Relaxed structures: CoNiGeSi

A uniaxial stress strained CoNiGeSi along [100]. Positive strain is tensile. Indices refer to the conventional cell of the ordered crystal (Pmc21). The atoms and the rest of the lattice relaxed, so that the only stress is the imposed one.

CoNiGeSi (Pmc21), -1.5% uniaxial strain along [100], relaxed in PBEsol (Quantum ESPRESSO):
{"group": "Pmc2_1", "cell": {"a": 3.178, "b": 5.841, "c": 5.256}, "sites": [["Co", "2a", 0, 0.054, 0.5072], ["Ge", "2a", 0, 0.3189, 0.1846], ["Ni", "2b", 0.5, 0.437, 0.4999], ["Si", "2b", 0.5, 0.165, 0.8084]]}

CoNiGeSi (Pmc21), -3% uniaxial strain along [100], relaxed in PBEsol (Quantum ESPRESSO):
{"group": "Pmc2_1", "cell": {"a": 3.13, "b": 5.868, "c": 5.295}, "sites": [["Co", "2a", 0, 0.0548, 0.5068], ["Ge", "2a", 0, 0.3165, 0.1849], ["Ni", "2b", 0.5, 0.4375, 0.5002], ["Si", "2b", 0.5, 0.1676, 0.8081]]}

CoNiGeSi (Pmc21), -4.5% uniaxial strain along [100], relaxed in PBEsol (Quantum ESPRESSO):
{"group": "Pmc2_1", "cell": {"a": 3.082, "b": 5.896, "c": 5.337}, "sites": [["Co", "2a", 0, 0.0555, 0.5065], ["Ge", "2a", 0, 0.3141, 0.1852], ["Ni", "2b", 0.5, 0.4378, 0.5006], ["Si", "2b", 0.5, 0.17, 0.8077]]}

CoNiGeSi (Pmc21), -4.5% uniaxial strain along [100], other dimensions held, relaxed in PBEsol (Quantum ESPRESSO):
{"group": "Pmc2_1", "cell": {"a": 3.082, "b": 5.809, "c": 5.218}, "sites": [["Co", "2a", 0, 0.0561, 0.5079], ["Ge", "2a", 0, 0.316, 0.1835], ["Ni", "2b", 0.5, 0.4373, 0.499], ["Si", "2b", 0.5, 0.1688, 0.8096]]}
